Relaxed structures: Ag2ZnCl4

In Ag2ZnCl4, one Zn atom in 5 was replaced by Ga or Au. All runs used one cell of 35 atoms, in which the atoms and the lattice relaxed.

Ag2ZnCl4 (I-4), relaxed in HISS:
{"group": "I-4", "cell": {"a": 5.745, "c": 11.759}, "sites": [["Ag", "2a", 0, 0, 0], ["Ag", "2d", 0, 0.5, 0.75], ["Cl", "8g", 0.2201, 0.7706, 0.3848], ["Zn", "2b", 0, 0, 0.5]]}

Ga substituting for Zn in Ag2ZnCl4 (I-4), 1 in 5, spin-polarized, relaxed in r2SCAN:
{"group": "I-4", "cell": {"a": 12.813, "c": 11.033}, "sites": [["Ag", "2a", 0, 0, 0], ["Ag", "2c", 0, 0.5, 0.25], ["Ag", "8g", 0.097, 0.3063, 0.5081], ["Ag", "8g", 0.1053, 0.7938, 0.7556], ["Cl", "8g", 0.0237, 0.6412, 0.876], ["Cl", "8g", 0.0451, 0.1683, 0.1221], ["Cl", "8g", 0.0564, 0.1405, 0.6329], ["Cl", "8g", 0.068, 0.6575, 0.3757], ["Cl", "8g", 0.2369, 0.2421, 0.8821], ["Ga", "2b", 0, 0, 0.5], ["Zn", "8g", 0.1041, 0.2995, 0.0017]]}

Ga substituting for Zn in Ag2ZnCl4 (I-4), 1 in 5, spin-polarized, relaxed in PBEsol:
{"group": "I-4", "cell": {"a": 12.562, "c": 11.175}, "sites": [["Ag", "2a", 0, 0, 0], ["Ag", "2c", 0, 0.5, 0.25], ["Ag", "8g", 0.0985, 0.3046, 0.5046], ["Ag", "8g", 0.1033, 0.795, 0.7542], ["Cl", "8g", 0.028, 0.6424, 0.8774], ["Cl", "8g", 0.047, 0.1659, 0.1211], ["Cl", "8g", 0.0565, 0.1424, 0.6314], ["Cl", "8g", 0.0657, 0.6557, 0.3768], ["Cl", "8g", 0.2375, 0.2443, 0.8805], ["Ga", "2b", 0, 0, 0.5], ["Zn", "8g", 0.1032, 0.3, 0.0009]]}

Ga substituting for Zn in Ag2ZnCl4 (I-4), 1 in 5, spin-polarized, relaxed in HISS:
{"group": "I-4", "cell": {"a": 12.9, "c": 11.846}, "sites": [["Ag", "2a", 0, 0, 0], ["Ag", "2c", 0, 0.5, 0.25], ["Ag", "8g", 0.0986, 0.3036, 0.4997], ["Ag", "8g", 0.1016, 0.7945, 0.7537], ["Cl", "8g", 0.0303, 0.6504, 0.8873], ["Cl", "8g", 0.0492, 0.1432, 0.6225], ["Cl", "8g", 0.0559, 0.165, 0.114], ["Cl", "8g", 0.0666, 0.6478, 0.383], ["Cl", "8g", 0.2364, 0.2536, 0.8869], ["Ga", "2b", 0, 0, 0.5], ["Zn", "8g", 0.1025, 0.2999, 0.0014]]}

Au substituting for Zn in Ag2ZnCl4 (I-4), 1 in 5, spin-polarized, relaxed in r2SCAN:
35
Lattice="-8.7551 2.88 5.6693 -2.7912 -8.1803 5.632 8.6432 -2.8967 5.5159" pbc="T T T"
Ag -0.046 -0.031 0.218
Ag -2.871 -0.008 3.396
Cl -0.894 -1.416 3.913
Cl 1.209 -4.207 4.185
Ag -2.731 -2.286 5.345
Zn -0.083 -5.517 5.523
Ag 3.053 -3.066 5.575
Zn -5.885 0.16 5.65
Cl -1.491 -4.214 6.761
Cl 1.551 -1.354 6.947
Cl -4.457 -1.141 6.885
Cl -4.536 -6.67 7.021
Cl 1.288 -6.644 6.993
Cl 4.499 -4.468 7.108
Cl -7.154 1.319 7.115
Ag -0.259 -2.566 8.337
Ag -5.729 -2.608 8.552
Ag -0.055 -7.953 8.832
Cl -2.01 -6.373 9.297
Cl 1.669 -9.571 9.699
Cl 4.112 -6.904 9.806
Cl 1.443 -4.003 9.799
Cl -10.087 -3.973 9.867
Cl -1.89 -1.393 9.912
Cl -7.377 -6.651 10.015
Cl -4.387 -4.083 10.115
Au -1.905 -7.971 10.986
Ag -0.07 -5.75 11.018
Zn 2.912 -8.285 11.15
Zn -2.958 -2.797 11.343
Ag -5.735 -5.53 11.933
Cl -4.125 -7.387 12.464
Cl 1.496 -7.082 12.479
Cl -1.555 -4.124 12.521
Ag -3.307 -5.522 13.942

Au substituting for Zn in Ag2ZnCl4 (I-4), 1 in 5, spin-polarized, relaxed in PBEsol:
35
Lattice="-8.5348 2.8286 5.6329 -2.7643 -8.1334 5.5794 8.4558 -2.8129 5.5105" pbc="T T T"
Ag -0.007 -0.009 0.149
Ag -2.861 -0.142 3.314
Cl -0.883 -1.429 3.951
Cl 1.214 -4.145 4.21
Cl -4.433 1.459 4.357
Ag -2.698 -2.304 5.328
Zn -0.098 -5.455 5.518
Ag 2.952 -2.914 5.587
Zn -5.737 0.14 5.659
Cl -1.463 -4.149 6.786
Cl -4.331 -1.168 6.892
Cl -4.456 -6.718 6.984
Cl 1.247 -6.636 6.957
Cl 4.345 -4.397 7.037
Cl 1.519 -1.266 6.961
Cl -6.989 1.335 7.095
Ag -0.172 -2.584 8.308
Ag -5.664 -2.623 8.457
Ag -0.073 -7.878 8.806
Cl -1.987 -6.311 9.208
Cl 1.605 -9.479 9.664
Cl 4.054 -6.826 9.783
Cl 1.418 -3.963 9.81
Cl -9.894 -3.898 9.79
Cl -1.754 -1.36 9.849
Cl -4.262 -4.023 9.987
Au -1.919 -7.88 10.917
Ag -0.09 -5.721 10.926
Zn 2.853 -8.21 11.115
Zn -2.862 -2.747 11.247
Ag -5.571 -5.443 11.738
Cl -4.078 -7.295 12.389
Cl 1.448 -6.989 12.424
Cl -1.508 -4.096 12.444
Ag -3.291 -5.43 13.781
